Crystal record: Ti2PdCuGa4 (Amm2)

Ti2PdCuGa4 was built from Sc2PdAuGa4 (Amm2) by replacing Sc by Ti, then replacing Au by Cu.

VASP relaxed the cell in r2SCAN, with PBE PAW potentials (Ti_sv, Cu, Ga_d, Pd), a 500 eV cutoff, Gaussian smearing of 0.1 eV. A copy was also relaxed with PBEsol (VASP).

Computing times, on virtual CPUs of a shared Intel Xeon server
Method | k-points | One run
r2SCAN (VASP) | 6×11×11 | 4.4 min on 16 CPUs
PBEsol (VASP) | 6×11×11 | 2.7 min on 4 CPUs
MGGAC (VASP) | 6×11×11 | 5.4 min on 12 CPUs
One run is the wall time to compute the 8-atom cell from scratch, at fixed geometry with those k-points, plus any analysis of its bands, orbitals and charges, which differs between methods.

The density of states is a broadened average over interpolated bands, and can be 20% or more from the value at the Fermi level itself.

data_Ti2PdCuGa4
_symmetry_space_group_name_H-M 'Amm2'
_symmetry_Int_Tables_number 38
_cell_length_a 6.219
_cell_length_b 4.005
_cell_length_c 9.772
_cell_angle_alpha 90
_cell_angle_beta 90
_cell_angle_gamma 90
loop_
_atom_site_label
_atom_site_fract_x
_atom_site_fract_y
_atom_site_fract_z
Ti1 0 0 0.0045
Ti2 0.5 0 0.1601
Ga1 0.2119 0 0.703
Ga2 0.2975 0 0.4547
Pd1 0 0 0.2849
Cu1 0.5 0 0.8789

Method | Formation energy (eV/atom) | Volume per atom (Å³) | Density of states at E_F (states/eV per atom)
r2SCAN | −0.416 | 15.21 | 0.52
PBEsol | −0.419 | 14.97 | 0.59

It has no band gap in r2SCAN, and the states at the Fermi level are mainly Ti d. The machine-learned potential MACE-MPA-0 has no result, as it relaxes the parent to another structure.